Computed properties of GaAl2AsSb2 (Pm)

The starting structure is that of AlSb (F-43m), with 1/3 of the Al replaced by Ga and 1/3 of the Sb replaced by As in one ordered arrangement.

Structure relaxed by PBE in the program VASP. Also run on that structure: G0W0@PBEsol (VASP). Relaxed separately: the machine-learned potential PET-OMat-S.

Computing times, on virtual CPUs of a shared server
Method | k-points | One run
PBE (VASP) | 4×6×2 | not given
SCAN (GPAW) | 4×6×2 | 4.9 min on 8 CPUs
HSE06@PBE (GPAW) | 3×3×1 | 86 s on 2 CPUs
G0W0@PBEsol (VASP) | 2×3×1 | not given
PET-OMat-S | n/a | under 1 s on 1 CPU
One run is the wall time to compute the 12-atom cell from scratch, at fixed geometry with those k-points, plus any analysis of its bands, orbitals and charges, which differs between methods.

The G0W0@PBEsol gap is rough, as its k-mesh is coarse.

The crystal is monoclinic (Pm). Its primitive cell in POSCAR format:
GaAl2AsSb2
1.0
0 6.0332 0
4.2959 0 0
0 -0.011 -12.9071
Al Ga As Sb
4 2 2 4
Direct
0.0211 0 0.9895
0.4876 0.5 0.1517
0.4901 0.5 0.5018
0.9875 0 0.682
0.9901 0 0.3311
0.5194 0.5 0.8437
0.2506 0.5 0.9931
0.7535 0 0.841
0.7511 0 0.1561
0.2484 0.5 0.3276
0.7496 0 0.5051
0.2508 0.5 0.6772

Band gap (eV): PBE gives 0.37, G0W0@PBEsol gives 0.99
Formation energy (eV/atom): PBE gives −0.230, PET-OMat-S gives −0.217
Volume per atom (Å³): PBE gives 27.88, PET-OMat-S gives 27.87
Bulk modulus (GPa): PBE gives 52, PET-OMat-S gives 51

In PBE the gap is nearly direct; the valence edge is mainly Sb p; the conduction edge is mainly Ga s, Sb s and As s.

At 0 K, PBE finds no imaginary vibration at the zone centre.